Relaxed structures: Cu3Te2

In Cu3Te2, every Te atom was replaced by S or Se. Each began in the structure of Cu3Te2, and the atoms and the lattice relaxed within its symmetry.

Cu3Te2 (P4mm), relaxed in r2SCAN (VASP):
{"group": "P4mm", "cell": {"a": 4.054, "c": 5.962}, "sites": [["Cu", "1a", 0, 0, 0.2733], ["Cu", "2c", 0, 0.5, 0.9931], ["Te", "1a", 0, 0, 0.7209], ["Te", "1b", 0.5, 0.5, 0.2895]]}

Cu3Te2 (P4mm), relaxed in WC (SIESTA):
{"group": "P4mm", "cell": {"a": 3.986, "c": 5.956}, "sites": [["Cu", "1a", 0, 0, 0.2613], ["Cu", "2c", 0, 0.5, 0.9944], ["Te", "1a", 0, 0, 0.7135], ["Te", "1b", 0.5, 0.5, 0.3065]]}

Cu3S2 (P4mm), unstable to distortion according to a learned potential, relaxed in r2SCAN (VASP):
{"group": "P4mm", "cell": {"a": 3.701, "c": 5.523}, "sites": [["Cu", "1a", 0, 0, 0.3268], ["Cu", "2c", 0, 0.5, 0.9767], ["S", "1a", 0, 0, 0.7303], ["S", "1b", 0.5, 0.5, 0.2596]]}

Cu3S2 (P4mm), unstable to distortion according to a learned potential, relaxed in PBEsol (VASP):
{"group": "P4mm", "cell": {"a": 3.656, "c": 5.469}, "sites": [["Cu", "1a", 0, 0, 0.3221], ["Cu", "2c", 0, 0.5, 0.9769], ["S", "1a", 0, 0, 0.727], ["S", "1b", 0.5, 0.5, 0.267]]}

Cu3S2 (P4mm), unstable to distortion according to a learned potential, relaxed in WC (SIESTA):
{"group": "P4mm", "cell": {"a": 3.662, "c": 5.478}, "sites": [["Cu", "1a", 0, 0, 0.3171], ["Cu", "2c", 0, 0.5, 0.9763], ["S", "1a", 0, 0, 0.7249], ["S", "1b", 0.5, 0.5, 0.2754]]}

Cu3Se2 (P4mm), relaxed in r2SCAN (VASP):
{"group": "P4mm", "cell": {"a": 3.826, "c": 5.727}, "sites": [["Cu", "1a", 0, 0, 0.3037], ["Cu", "2c", 0, 0.5, 0.9831], ["Se", "1a", 0, 0, 0.7243], ["Se", "1b", 0.5, 0.5, 0.2758]]}

Cu3Se2 (P4mm), relaxed in WC (SIESTA):
{"group": "P4mm", "cell": {"a": 3.783, "c": 5.693}, "sites": [["Cu", "1a", 0, 0, 0.2901], ["Cu", "2c", 0, 0.5, 0.984], ["Se", "1a", 0, 0, 0.7171], ["Se", "1b", 0.5, 0.5, 0.2947]]}

Cu3Se2 (P4mm), held on the lattice of Cu3Te2, relaxed in r2SCAN (VASP):
{"group": "P4mm", "cell": {"a": 4.054, "c": 5.962}, "sites": [["Cu", "1a", 0, 0, 0.3215], ["Cu", "2c", 0, 0.5, 0.9846], ["Se", "1a", 0, 0, 0.738], ["Se", "1b", 0.5, 0.5, 0.2414]]}

Cu3Se2 (P4mm), held on the lattice of Cu3Te2, relaxed in PBEsol (VASP):
{"group": "P4mm", "cell": {"a": 3.994, "c": 5.904}, "sites": [["Cu", "1a", 0, 0, 0.309], ["Cu", "2c", 0, 0.5, 0.9869], ["Se", "1a", 0, 0, 0.7347], ["Se", "1b", 0.5, 0.5, 0.2526]]}

Cu3Se2 (P4mm), held on the lattice of Cu3Te2, relaxed in WC (SIESTA):
{"group": "P4mm", "cell": {"a": 3.987, "c": 5.956}, "sites": [["Cu", "1a", 0, 0, 0.2864], ["Cu", "2c", 0, 0.5, 0.9895], ["Se", "1a", 0, 0, 0.7349], ["Se", "1b", 0.5, 0.5, 0.2696]]}
